Relaxed structures: ZnGa2SSe3

One point defect at a time was put into ZnGa2SSe3: Se vacancy (site 1 of 3); Se vacancy (site 2 of 3); Ga interstitial. The perfect cell has 35 atoms. Its lattice was held, and the atoms relaxed.

ZnGa2SSe3 (P1), relaxed in PBEsol:
35
Lattice="8.1411 -2.7035 -5.3569 -2.6773 -8.1561 -5.364 2.5839 8.2125 -5.3651" pbc="T T T"
Ga 5.353 -2.593 -13.357
Se 6.871 -4.058 -12.165
Se 6.812 1.399 -12.167
S 3.978 -1.256 -12.084
Zn 5.408 -5.397 -10.727
Ga 2.715 -2.611 -10.717
Zn 5.349 0.06 -10.728
Ga 8.095 2.844 -10.714
Se 4.22 -9.347 -9.257
Se 6.731 -6.843 -9.253
Se 4.161 -3.89 -9.259
Se 1.233 -1.384 -9.259
Se 6.672 -1.386 -9.255
Se 4.102 1.567 -9.261
Se 6.613 4.071 -9.256
Ga 2.71 -5.348 -7.994
Ga 2.651 0.109 -7.996
Ga 8.09 0.107 -7.991
Se -1.211 -6.811 -6.806
Se 4.169 -1.356 -6.804
Se 4.109 4.101 -6.806
S 1.335 -4.011 -6.721
S 6.774 -4.013 -6.716
S 1.276 1.446 -6.722
S 6.714 1.444 -6.718
Zn -2.674 -8.151 -5.368
Ga 0.072 -5.366 -5.354
Zn 2.706 -2.696 -5.365
Ga 0.013 0.091 -5.356
Ga 5.452 0.088 -5.351
Zn 2.647 2.761 -5.367
Se 1.459 -1.189 -3.897
Se 3.97 1.315 -3.893
Se 1.4 4.268 -3.899
Ga 0.008 -2.647 -2.633

ZnGa2SSe3 (P1), relaxed in r2SCAN+rVV10:
35
Lattice="8.1714 -2.7103 -5.3697 -2.6889 -8.1893 -5.3727 2.6027 8.2387 -5.3667" pbc="T T T"
Ga 5.379 -2.605 -13.375
Se 6.888 -4.054 -12.168
Se 6.832 1.421 -12.166
S 4.007 -1.282 -12.093
Zn 5.429 -5.42 -10.745
Ga 2.732 -2.624 -10.732
Zn 5.374 0.055 -10.743
Ga 8.135 2.853 -10.729
Se 4.215 -9.398 -9.285
Se 6.782 -6.855 -9.283
Se 4.159 -3.922 -9.283
Se 1.268 -1.381 -9.282
Se 6.726 -1.379 -9.281
Se 4.104 1.553 -9.282
Se 6.671 4.096 -9.279
Ga 2.721 -5.369 -8.007
Ga 2.665 0.107 -8.005
Ga 8.123 0.108 -8.004
Se -1.228 -6.819 -6.8
Se 4.174 -1.342 -6.798
Se 4.119 4.133 -6.796
S 1.349 -4.045 -6.725
S 6.807 -4.044 -6.724
S 1.294 1.43 -6.723
S 6.752 1.432 -6.722
Ga 0.074 -5.388 -5.363
Zn 2.716 -2.708 -5.374
Ga 0.019 0.088 -5.362
Ga 5.476 0.09 -5.361
Zn 2.66 2.767 -5.373
Se 1.446 -1.21 -3.913
Se 4.013 1.333 -3.911
Se 1.39 4.265 -3.911
Ga 0.007 -2.657 -2.636
Zn 0.002 0.004 -0.004

A neutral Se vacancy (site 1 of 3) in ZnGa2SSe3 (P1), 35-atom cell, relaxed in r2SCAN:
34
Lattice="8.229 -2.7316 -5.3921 -2.7073 -8.245 -5.3987 2.6136 8.3014 -5.3993" pbc="T T T"
Ga 5.842 -2.609 -13.094
Se 6.887 1.502 -12.152
S 4.119 -1.303 -12.143
Ga 7.842 -2.64 -11.251
Ga 2.753 -2.607 -10.833
Zn 5.375 0.111 -10.757
Ga 8.207 2.94 -10.7
Zn 5.154 -5.838 -10.569
Se 4.188 -3.979 -9.395
Se 6.757 -1.381 -9.41
Se 4.309 -9.417 -9.334
Se 1.298 -1.367 -9.333
Se 4.107 1.599 -9.311
Se 6.956 4.264 -9.134
Ga 8.203 0.033 -8.114
Ga 2.755 -5.411 -8.019
Ga 2.683 0.125 -8.031
Se -1.214 -6.889 -6.865
Se 4.094 4.256 -6.871
Se 4.161 -1.383 -6.815
S 6.756 1.327 -6.814
S 1.308 1.449 -6.791
S 1.454 -4.087 -6.675
S 6.857 -4.048 -6.723
Zn -2.686 -8.218 -5.398
Ga 0.087 -5.45 -5.424
Ga 5.482 -0.001 -5.374
Zn 2.663 2.811 -5.423
Zn 2.795 -2.714 -5.239
Se 1.158 -1.163 -4.244
Se 4.069 1.375 -3.965
Se -1.358 -4.183 -3.945
Se 1.409 4.298 -3.902
Ga -0.021 -2.572 -2.703

A neutral Se vacancy (site 1 of 3) in ZnGa2SSe3 (P1), 35-atom cell, relaxed in PBEsol:
34
Lattice="8.1411 -2.7035 -5.3569 -2.6773 -8.1561 -5.364 2.5839 8.2125 -5.3651" pbc="T T T"
Ga 5.765 -2.589 -13.013
S 4.047 -1.256 -12.089
Se 6.839 1.447 -12.097
Ga 7.744 -2.627 -11.181
Ga 2.72 -2.578 -10.759
Zn 5.316 0.106 -10.692
Ga 8.118 2.906 -10.632
Zn 5.104 -5.763 -10.506
Se 4.297 -9.292 -9.251
Se 4.18 -3.907 -9.311
Se 6.651 -1.398 -9.327
Se 1.247 -1.375 -9.249
Se 4.103 1.608 -9.229
Se 6.839 4.195 -9.055
Ga 8.119 0.031 -8.065
Ga 2.728 -5.358 -7.971
Ga 2.657 0.125 -7.98
Se -1.173 -6.852 -6.843
Se 4.146 -1.402 -6.799
S 6.668 1.35 -6.794
S 1.269 1.463 -6.764
Se 4.072 4.174 -6.847
S 6.761 -3.971 -6.696
S 1.426 -4.011 -6.649
Zn -2.654 -8.129 -5.361
Ga 0.09 -5.393 -5.388
Zn 2.633 2.779 -5.389
Ga 5.43 0.002 -5.342
Zn 2.772 -2.685 -5.21
Se 1.17 -1.119 -4.21
Se -1.373 -4.172 -3.887
Se 3.987 1.331 -3.92
Se 1.432 4.276 -3.858
Ga -0.019 -2.545 -2.686

A neutral Se vacancy (site 1 of 3) in ZnGa2SSe3 (P1), 35-atom cell, relaxed in r2SCAN+rVV10:
34
Lattice="8.1714 -2.7103 -5.3697 -2.6889 -8.1893 -5.3727 2.6027 8.2387 -5.3667" pbc="T T T"
Ga 5.798 -2.61 -13.023
S 4.076 -1.283 -12.101
Se 6.861 1.471 -12.099
Ga 7.785 -2.643 -11.194
Ga 2.734 -2.586 -10.775
Zn 5.338 0.105 -10.709
Ga 8.159 2.913 -10.644
Zn 5.132 -5.771 -10.548
Se 6.701 -1.389 -9.358
Se 4.29 -9.347 -9.274
Se 4.181 -3.934 -9.344
Se 1.277 -1.373 -9.265
Se 4.102 1.595 -9.252
Se 6.898 4.212 -9.073
Ga 8.149 0.029 -8.077
Ga 2.744 -5.373 -7.986
Ga 2.669 0.124 -7.986
Se -1.193 -6.863 -6.837
Se 4.149 -1.389 -6.79
S 6.7 1.331 -6.797
S 1.285 1.448 -6.76
Se 4.078 4.208 -6.836
S 1.44 -4.043 -6.655
S 6.793 -4.002 -6.704
Zn -2.67 -8.163 -5.367
Ga 0.09 -5.413 -5.401
Zn 2.643 2.786 -5.388
Ga 5.451 -0.001 -5.347
Zn 2.784 -2.7 -5.21
Se 1.169 -1.142 -4.213
Se -1.357 -4.157 -3.928
Se 4.033 1.352 -3.935
Se 1.423 4.278 -3.858
Ga -0.021 -2.553 -2.689

A neutral Se vacancy (site 2 of 3) in ZnGa2SSe3 (P1), 35-atom cell, relaxed in r2SCAN:
34
Lattice="8.229 -2.7316 -5.3921 -2.7073 -8.245 -5.3987 2.6136 8.3014 -5.3993" pbc="T T T"
Ga 5.44 -2.623 -13.474
Se 6.864 1.423 -12.264
Se 6.917 -4.092 -12.178
S 4.077 -1.333 -12.129
Zn 5.075 -5.15 -11.04
Ga 8.254 2.848 -10.877
Ga 2.685 -2.622 -10.806
Zn 5.417 0.073 -10.784
Se 4.261 -9.543 -9.422
Se 1.252 -1.348 -9.369
Se 6.799 4.131 -9.407
Se 4.092 -3.921 -9.268
Se 6.83 -1.347 -9.296
Se 4.116 1.561 -9.307
Ga 2.683 0.113 -8.059
Ga 2.658 -5.415 -7.952
Ga 8.258 0.128 -8.001
S 6.994 -4.331 -6.941
Se 4.214 -1.317 -6.837
Se 4.205 4.082 -6.831
S 1.31 1.41 -6.739
S 6.782 1.402 -6.735
Se -1.192 -6.592 -6.557
S 1.363 -4.047 -6.64
Zn 2.785 -2.678 -5.408
Zn 2.7 2.769 -5.4
Ga 0.04 0.079 -5.336
Ga 5.485 0.086 -5.341
Ga 0.025 -5.033 -4.938
Se 1.411 4.294 -3.966
Se 1.433 -1.281 -3.905
Se 4.014 1.33 -3.886
Ga 0.035 -3.095 -2.999
Zn 0.016 -0.071 -0.189

A neutral Se vacancy (site 2 of 3) in ZnGa2SSe3 (P1), 35-atom cell, relaxed in PBEsol:
34
Lattice="8.1411 -2.7035 -5.3569 -2.6773 -8.1561 -5.364 2.5839 8.2125 -5.3651" pbc="T T T"
Ga 5.382 -2.6 -13.385
Se 6.809 1.371 -12.208
Se 6.876 -4.085 -12.123
S 4.011 -1.289 -12.071
Zn 5.04 -5.101 -10.958
Ga 8.161 2.816 -10.807
Ga 2.659 -2.602 -10.735
Zn 5.355 0.072 -10.715
Se 4.253 -9.426 -9.347
Se 1.202 -1.364 -9.286
Se 6.686 4.059 -9.326
Se 4.089 -3.86 -9.183
Se 6.714 -1.359 -9.216
Se 4.101 1.573 -9.23
Ga 2.651 0.112 -8.01
Ga 8.164 0.123 -7.953
Ga 2.628 -5.358 -7.899
S 6.902 -4.253 -6.919
Se 4.19 -1.338 -6.817
Se 4.183 4.003 -6.813
S 1.272 1.43 -6.715
S 6.68 1.414 -6.716
S 1.321 -3.971 -6.615
Se -1.151 -6.543 -6.527
Zn 2.752 -2.646 -5.368
Zn 2.67 2.738 -5.367
Ga 0.04 0.081 -5.302
Ga 5.422 0.082 -5.304
Ga 0.009 -4.965 -4.906
Se 1.428 4.274 -3.921
Se 1.454 -1.236 -3.849
Se 3.93 1.288 -3.837
Ga 0.029 -3.05 -2.981
Zn 0.017 -0.077 -0.188

A neutral Se vacancy (site 2 of 3) in ZnGa2SSe3 (P1), 35-atom cell, relaxed in r2SCAN+rVV10:
34
Lattice="8.1714 -2.7103 -5.3697 -2.6889 -8.1893 -5.3727 2.6027 8.2387 -5.3667" pbc="T T T"
Ga 5.413 -2.615 -13.402
Se 6.837 1.393 -12.216
Se 6.895 -4.084 -12.121
S 4.043 -1.317 -12.081
Zn 5.073 -5.133 -10.961
Ga 2.672 -2.612 -10.754
Ga 8.199 2.825 -10.821
Zn 5.381 0.072 -10.734
Se 4.252 -9.472 -9.37
Se 1.237 -1.36 -9.309
Se 4.102 1.562 -9.256
Se 6.745 4.084 -9.345
Se 4.083 -3.89 -9.21
Se 6.77 -1.35 -9.244
Ga 2.669 0.11 -8.021
Ga 8.201 0.126 -7.966
Ga 2.637 -5.377 -7.912
S 6.925 -4.28 -6.926
Se 4.199 -1.323 -6.809
Se 4.184 4.041 -6.808
S 1.292 1.417 -6.719
S 6.731 1.405 -6.708
S 1.338 -4.004 -6.616
Se -1.168 -6.563 -6.533
Zn 2.764 -2.656 -5.375
Zn 2.685 2.748 -5.374
Ga 0.049 0.08 -5.307
Ga 5.451 0.085 -5.312
Ga 0.004 -4.99 -4.918
Se 1.438 -1.258 -3.864
Se 3.974 1.307 -3.856
Se 1.421 4.272 -3.932
Ga 0.015 -3.066 -2.991
Zn 0.015 -0.076 -0.193

A neutral Ga interstitial in ZnGa2SSe3 (P1), 35-atom cell, relaxed in r2SCAN:
36
Lattice="8.229 -2.7316 -5.3921 -2.7073 -8.245 -5.3987 2.6136 8.3014 -5.3993" pbc="T T T"
Ga 5.562 -2.789 -13.437
Se 6.971 1.411 -12.292
S 4.188 -1.444 -12.225
Se 7.094 -4.114 -12.101
Ga 2.889 -2.854 -10.949
Zn 5.594 -0.107 -10.898
Zn 5.525 -5.528 -10.778
Ga 8.227 2.795 -10.764
Ga 8.131 -2.667 -10.461
Se 1.361 -1.637 -9.629
Se 4.369 1.485 -9.577
Se 4.317 -9.639 -9.434
Se 4.297 -3.996 -9.351
Se 6.778 4.148 -9.399
Se 6.625 -1.414 -9.067
Ga 2.688 0.081 -8.52
Ga 0.924 1.661 -8.237
Ga 2.849 -5.401 -8.035
Ga 8.158 0.129 -8.011
Se -1.222 -6.861 -6.881
Se 4.185 3.917 -6.866
S 6.876 -4.223 -6.806
S 1.45 -4.048 -6.812
Se 3.966 -1.15 -6.843
S 6.835 1.46 -6.703
S 0.909 1.88 -5.986
Zn 2.723 8.13 -5.564
Ga 0.283 -5.529 -5.536
Zn 2.748 -2.68 -5.42
Ga 5.454 0.094 -5.42
Zn 2.788 2.929 -5.105
Se -1.211 -4.311 -3.991
Se 1.46 -1.313 -3.828
Se 4.111 1.36 -3.821
Se 1.388 4.436 -3.736
Ga 0.107 -2.824 -2.557

A neutral Ga interstitial in ZnGa2SSe3 (P1), 35-atom cell, relaxed in PBEsol:
36
Lattice="8.1411 -2.7035 -5.3569 -2.6773 -8.1561 -5.364 2.5839 8.2125 -5.3651" pbc="T T T"
Ga 5.479 -2.768 -13.353
S 4.111 -1.392 -12.161
Se 6.909 1.361 -12.238
Se 7.045 -4.101 -12.058
Ga 2.85 -2.817 -10.868
Zn 5.532 -0.115 -10.824
Zn 5.463 -5.456 -10.719
Ga 8.142 2.758 -10.698
Ga 8.048 -2.648 -10.404
Se 1.299 -1.647 -9.522
Se 4.366 1.494 -9.478
Se 4.259 -9.524 -9.387
Se 4.285 -3.923 -9.269
Se 6.652 4.047 -9.309
Se 6.522 -1.433 -8.995
Ga 2.682 0.062 -8.439
Ga 0.918 1.652 -8.181
Ga 2.816 -5.338 -7.981
Ga 8.078 0.119 -7.977
Se -1.182 -6.825 -6.856
S 6.777 -4.141 -6.785
S 1.403 -3.971 -6.789
Se 3.991 -1.209 -6.813
Se 4.166 3.846 -6.848
S 6.741 1.483 -6.698
S 0.844 1.93 -5.932
Ga 0.284 -5.473 -5.488
Zn 2.689 8.041 -5.521
Zn 2.718 -2.673 -5.372
Ga 5.399 0.121 -5.391
Zn 2.767 2.899 -5.091
Se -1.219 -4.257 -3.963
Se 1.498 -1.266 -3.787
Se 4.028 1.317 -3.78
Se 1.419 4.415 -3.697
Ga 0.115 -2.778 -2.538

A neutral Ga interstitial in ZnGa2SSe3 (P1), 35-atom cell, relaxed in r2SCAN+rVV10:
36
Lattice="8.1714 -2.7103 -5.3697 -2.6889 -8.1893 -5.3727 2.6027 8.2387 -5.3667" pbc="T T T"
Ga 5.521 -2.77 -13.375
S 4.146 -1.419 -12.176
Se 6.939 1.384 -12.24
Se 7.067 -4.09 -12.056
Ga 2.869 -2.837 -10.898
Zn 5.562 -0.115 -10.847
Zn 5.492 -5.486 -10.735
Ga 8.177 2.769 -10.709
Ga 8.083 -2.654 -10.406
Se 1.338 -1.645 -9.567
Se 4.366 1.48 -9.514
Se 4.278 -9.557 -9.4
Se 4.284 -3.955 -9.3
Se 6.719 4.093 -9.334
Se 6.571 -1.42 -9.015
Ga 2.682 0.069 -8.472
Ga 0.924 1.645 -8.187
Ga 2.833 -5.359 -7.998
Ga 8.103 0.127 -7.978
Se -1.203 -6.828 -6.851
S 6.806 -4.174 -6.789
S 1.426 -4.004 -6.793
Se 3.961 -1.172 -6.814
Se 4.168 3.868 -6.839
S 6.774 1.466 -6.687
S 0.906 1.876 -5.943
Ga 0.286 -5.49 -5.507
Zn 2.702 8.07 -5.531
Zn 2.726 -2.671 -5.385
Ga 5.414 0.1 -5.4
Zn 2.784 2.908 -5.07
Se -1.21 -4.28 -3.972
Se 1.475 -1.296 -3.791
Se 4.078 1.331 -3.788
Se 1.4 4.413 -3.701
Ga 0.103 -2.8 -2.541
